Relaxed structures: TaMoS2Se2

In a sheet of TaMoS2Se2, every Mo atom was replaced by Ti, W or Re. Each began in the structure of TaMoS2Se2, and the atoms and the in-plane lattice relaxed within its symmetry.

A sheet of TaMoS2Se2, relaxed in PBEsol (VASP):
6
Lattice="3.2947 0 0 0 5.7165 0 0 0 16.2479" pbc="T T F"
Se 0 1.913 6.511
Se 1.647 4.737 6.532
Ta 1.647 0.958 8.241
Mo 0 3.797 8.209
S 0 1.925 9.732
S 1.647 4.725 9.71

A sheet of TaTiS2Se2, spin-polarized, relaxed in PBEsol (VASP):
6
Lattice="3.3542 0 0 0 5.8164 0 0 0 16.189" pbc="T T F"
Se 0 1.943 6.499
Se 1.677 4.821 6.498
Ta 1.677 0.938 8.205
Ti 0 3.887 8.215
S 0 1.95 9.676
S 1.677 4.832 9.678

A sheet of TaWS2Se2, relaxed in PBEsol (VASP):
6
Lattice="3.2941 0 0 0 5.7193 0 0 0 16.2246" pbc="T T F"
Se 0 1.914 6.493
Se 1.647 4.741 6.524
Ta 1.647 0.968 8.225
W 0 3.787 8.205
S 0 1.925 9.732
S 1.647 4.729 9.701

A sheet of TaReS2Se2, relaxed in PBEsol (VASP):
6
Lattice="3.234 0 0 0 5.5963 0 0 0 16.2052" pbc="T T F"
Se 0 1.894 6.465
Se 1.617 4.631 6.501
Ta 1.617 0.925 8.207
Re 0 3.709 8.185
S 1.617 4.612 9.705
S 0 1.905 9.757
